BaPdNiAl5 (Imm2)

This crystal was derived from BaPtNiAl5 (Imm2) by replacing Pt by Pd.

How was it computed?
Structure relaxed by r2SCAN in the program VASP. Relaxed separately: PBEsol (VASP), the machine-learned potential PET-OMat-S and BEEF-vdW (VASP).

Computing times, on virtual CPUs of a shared Intel Xeon server
Method | k-points | One run
r2SCAN (VASP) | 11×11×11 | 5.4 min on 16 CPUs
PBEsol (VASP) | 11×11×11 | 1.9 min on 8 CPUs
BEEF-vdW (VASP) | 11×11×11 | 3.5 min on 8 CPUs
PET-OMat-S | n/a | under 1 s on 1 CPU
One run is the wall time to compute the 8-atom cell from scratch, at fixed geometry with those k-points, plus any analysis of its bands, orbitals and charges, which differs between methods.

The properties listed below are for a state with no moment on Ni. BEEF-vdW is a GGA with nonlocal correlation for dispersion forces, fitted with surface chemistry in mind. The density of states is a broadened average over interpolated bands, and can be 20% or more from the value at the Fermi level itself.

What does the calculation predict?
Property | r2SCAN | PBEsol | PET-OMat-S | BEEF-vdW
Formation energy (eV/atom) | −0.562 | −0.547 | −0.514 | −0.505
Volume per atom (Å³) | 19.08 | 18.68 | 19.43 | 19.30
Bulk modulus (GPa) | n/a | n/a | 66 | n/a
Density of states at E_F (states/eV per atom) | 0.31 | 0.34 | n/a | 0.35

It has no band gap in r2SCAN.

What is known of its stability?
At 0 K, PET-OMat-S finds no imaginary vibration in a supercell of 64 atoms.

Where are the atoms?
The crystal is orthorhombic (Imm2). Its primitive cell in POSCAR format:
BaPdNiAl5
1.0
-2.0606 3.6179 5.1187
2.0606 -3.6179 5.1187
2.0606 3.6179 -5.1187
Al Ni Ba Pd
5 1 1 1
Direct
0.4911 0.9911 0.5
0.5125 0.332 0.1806
0.1514 0.332 0.8194
0.8587 0.664 0.1947
0.4692 0.664 0.8053
0.2693 0.7693 0.5
0.9999 0.9999 0
0.7259 0.2259 0.5